Relaxed structures: Na2NbNO6

In Na2NbNO6, every Nb atom was replaced by V or Ta. Each began in the structure of Na2NbNO6, and the atoms and the lattice relaxed within its symmetry.

Na2VNO6 (R32), held on the lattice of Na2NbNO6, relaxed in PBEsol (VASP):
{"group": "R32", "cell": {"a": 5.57, "c": 16.005}, "sites": [["N", "3b", 0, 0, 0.5], ["Na", "6c", 0, 0, 0.2558], ["O", "9d", 0, 0.2973, 0], ["O", "9e", 0, 0.7727, 0.5], ["V", "3a", 0, 0, 0]]}
